Relaxed structures: MnS

A uniaxial stress strained MnS along [0001]. Positive strain is tensile. The atoms and the rest of the lattice relaxed, so that the only stress is the imposed one.

MnS (R-3m), spin-polarized, relaxed in PBE (GPAW):
{"group": "R-3m", "cell": {"a": 3.642, "c": 8.819}, "sites": [["Mn", "3a", 0, 0, 0], ["S", "3b", 0, 0, 0.5]]}

MnS (R-3m), spin-polarized, relaxed in PBE+rVV10L+U (VASP):
{"group": "R-3m", "cell": {"a": 3.707, "c": 9.025}, "sites": [["Mn", "3a", 0, 0, 0], ["S", "3b", 0, 0, 0.5]]}

MnS (R-3m), spin-polarized, relaxed in WC (SIESTA):
{"group": "R-3m", "cell": {"a": 3.591, "c": 8.715}, "sites": [["Mn", "3a", 0, 0, 0], ["S", "3b", 0, 0, 0.5]]}

MnS (R-3m), -0.8% uniaxial strain along [0001], spin-polarized, relaxed in PBE (GPAW):
{"group": "R-3m", "cell": {"a": 3.651, "c": 8.75}, "sites": [["Mn", "3a", 0, 0, 0], ["S", "3b", 0, 0, 0.5]]}

MnS (R-3m), -0.8% uniaxial strain along [0001], spin-polarized, relaxed in PBE+rVV10L+U (VASP):
{"group": "R-3m", "cell": {"a": 3.715, "c": 8.953}, "sites": [["Mn", "3a", 0, 0, 0], ["S", "3b", 0, 0, 0.5]]}

MnS (R-3m), -0.8% uniaxial strain along [0001], spin-polarized, relaxed in WC (SIESTA):
{"group": "R-3m", "cell": {"a": 3.6, "c": 8.644}, "sites": [["Mn", "3a", 0, 0, 0], ["S", "3b", 0, 0, 0.5]]}

MnS (R-3m), +0.8% uniaxial strain along [0001], spin-polarized, relaxed in PBE (GPAW):
{"group": "R-3m", "cell": {"a": 3.634, "c": 8.891}, "sites": [["Mn", "3a", 0, 0, 0], ["S", "3b", 0, 0, 0.5]]}

MnS (R-3m), +0.8% uniaxial strain along [0001], spin-polarized, relaxed in PBE+rVV10L+U (VASP):
{"group": "R-3m", "cell": {"a": 3.699, "c": 9.097}, "sites": [["Mn", "3a", 0, 0, 0], ["S", "3b", 0, 0, 0.5]]}

MnS (R-3m), +0.8% uniaxial strain along [0001], spin-polarized, relaxed in WC (SIESTA):
{"group": "R-3m", "cell": {"a": 3.582, "c": 8.783}, "sites": [["Mn", "3a", 0, 0, 0], ["S", "3b", 0, 0, 0.5]]}

MnS (R-3m), +1.6% uniaxial strain along [0001], spin-polarized, relaxed in PBE (GPAW):
{"group": "R-3m", "cell": {"a": 3.625, "c": 8.962}, "sites": [["Mn", "3a", 0, 0, 0], ["S", "3b", 0, 0, 0.5]]}

MnS (R-3m), +1.6% uniaxial strain along [0001], spin-polarized, relaxed in PBE+rVV10L+U (VASP):
{"group": "R-3m", "cell": {"a": 3.691, "c": 9.169}, "sites": [["Mn", "3a", 0, 0, 0], ["S", "3b", 0, 0, 0.5]]}

MnS (R-3m), +1.6% uniaxial strain along [0001], spin-polarized, relaxed in r2SCAN (VASP):
{"group": "R-3m", "cell": {"a": 3.643, "c": 9.054}, "sites": [["Mn", "3a", 0, 0, 0], ["S", "3b", 0, 0, 0.5]]}

MnS (R-3m), +1.6% uniaxial strain along [0001], spin-polarized, relaxed in WC (SIESTA):
{"group": "R-3m", "cell": {"a": 3.574, "c": 8.853}, "sites": [["Mn", "3a", 0, 0, 0], ["S", "3b", 0, 0, 0.5]]}

MnS (R-3m), +1.6% uniaxial strain along [0001], other dimensions held, spin-polarized, relaxed in PBE (GPAW):
{"group": "R-3m", "cell": {"a": 3.642, "c": 8.962}, "sites": [["Mn", "3a", 0, 0, 0], ["S", "3b", 0, 0, 0.5]]}
